Relaxed structures: InSe

In InSe, one Se atom in 14 (site 1 of 2) was replaced by Cl, As or Br. All runs used one cell of 28 atoms, in which the atoms and the lattice relaxed.

Cl substituting for Se (site 1 of 2) in InSe (R3m), 1 in 14, relaxed in r2SCAN+D3(BJ) (VASP):
{"group": "R3", "cell": {"a": 10.679, "c": 25.25}, "sites": [["Cl", "3a", 0, 0, 0.6653], ["In", "3a", 0, 0, 0.1753], ["In", "3a", 0, 0, 0.2859], ["In", "9b", 0.0471, 0.2376, 0.9521], ["In", "9b", 0.0494, 0.2386, 0.8416], ["In", "9b", 0.1348, 0.7166, 0.2836], ["In", "9b", 0.1409, 0.7143, 0.1727], ["Se", "3a", 0, 0, 0.4582], ["Se", "9b", 0.0449, 0.2362, 0.1244], ["Se", "9b", 0.0475, 0.2392, 0.336], ["Se", "9b", 0.1423, 0.7142, 0.6693], ["Se", "9b", 0.1464, 0.7155, 0.4575]]}

Cl substituting for Se (site 1 of 2) in InSe (R3m), 1 in 14, relaxed in rev-vdW-DF2 (VASP):
{"group": "R3", "cell": {"a": 10.805, "c": 25.056}, "sites": [["Cl", "3a", 0, 0, 0.3371], ["In", "3a", 0, 0, 0.7125], ["In", "3a", 0, 0, 0.8252], ["In", "9b", 0.0473, 0.8079, 0.4956], ["In", "9b", 0.0505, 0.7983, 0.3824], ["In", "9b", 0.1428, 0.4298, 0.7132], ["In", "9b", 0.1433, 0.4287, 0.8257], ["Se", "3a", 0, 0, 0.5448], ["Se", "9b", 0.047, 0.8095, 0.9947], ["Se", "9b", 0.0474, 0.8129, 0.2111], ["Se", "9b", 0.1411, 0.428, 0.3281], ["Se", "9b", 0.1421, 0.431, 0.544]]}

As substituting for Se (site 1 of 2) in InSe (R3m), 1 in 14, relaxed in r2SCAN+D3(BJ) (VASP):
{"group": "R3", "cell": {"a": 10.716, "c": 24.803}, "sites": [["As", "3a", 0, 0, 0.0418], ["In", "3a", 0, 0, 0.4307], ["In", "3a", 0, 0, 0.5426], ["In", "9b", 0.0469, 0.8155, 0.0924], ["In", "9b", 0.0482, 0.8078, 0.2058], ["In", "9b", 0.1416, 0.4288, 0.4292], ["In", "9b", 0.1424, 0.4286, 0.5414], ["Se", "3a", 0, 0, 0.2549], ["Se", "9b", 0.0452, 0.8096, 0.7131], ["Se", "9b", 0.0471, 0.8091, 0.9246], ["Se", "9b", 0.1423, 0.4271, 0.2583], ["Se", "9b", 0.1438, 0.4321, 0.0464]]}

As substituting for Se (site 1 of 2) in InSe (R3m), 1 in 14, relaxed in rev-vdW-DF2 (VASP):
{"group": "R3", "cell": {"a": 10.808, "c": 24.669}, "sites": [["As", "3a", 0, 0, 0.533], ["In", "3a", 0, 0, 0.0277], ["In", "3a", 0, 0, 0.1411], ["In", "9b", 0.0464, 0.2381, 0.8096], ["In", "9b", 0.0473, 0.2383, 0.6959], ["In", "9b", 0.1414, 0.7149, 0.0315], ["In", "9b", 0.1497, 0.7134, 0.1465], ["Se", "3a", 0, 0, 0.3143], ["Se", "9b", 0.0453, 0.2345, 0.1936], ["Se", "9b", 0.0485, 0.2397, 0.9777], ["Se", "9b", 0.1427, 0.7139, 0.3115], ["Se", "9b", 0.1429, 0.7121, 0.5269]]}

Br substituting for Se (site 1 of 2) in InSe (R3m), 1 in 14, relaxed in r2SCAN+D3(BJ) (VASP):
{"group": "R3", "cell": {"a": 10.707, "c": 25.272}, "sites": [["Br", "3a", 0, 0, 0.3326], ["In", "3a", 0, 0, 0.714], ["In", "3a", 0, 0, 0.8246], ["In", "9b", 0.0483, 0.8078, 0.4945], ["In", "9b", 0.0519, 0.7948, 0.3841], ["In", "9b", 0.1416, 0.4296, 0.7146], ["In", "9b", 0.1438, 0.428, 0.8251], ["Se", "3a", 0, 0, "13/24"], ["Se", "9b", 0.0456, 0.8088, 0.9974], ["Se", "9b", 0.0487, 0.8127, 0.2088], ["Se", "9b", 0.1416, 0.4286, 0.3304], ["Se", "9b", 0.1422, 0.4311, 0.5421]]}

Br substituting for Se (site 1 of 2) in InSe (R3m), 1 in 14, relaxed in rev-vdW-DF2 (VASP):
{"group": "R3", "cell": {"a": 10.831, "c": 25.111}, "sites": [["Br", "3a", 0, 0, 0.0464], ["In", "3a", 0, 0, 0.4273], ["In", "3a", 0, 0, 0.54], ["In", "9b", 0.0483, 0.8084, 0.2101], ["In", "9b", 0.052, 0.7942, 0.0974], ["In", "9b", 0.1419, 0.43, 0.4276], ["In", "9b", 0.143, 0.4287, 0.5399], ["Se", "3a", 0, 0, 0.2588], ["Se", "9b", 0.0458, 0.8094, 0.7094], ["Se", "9b", 0.0471, 0.8122, 0.9249], ["Se", "9b", 0.1417, 0.4296, 0.0427], ["Se", "9b", 0.1417, 0.4312, 0.2584]]}
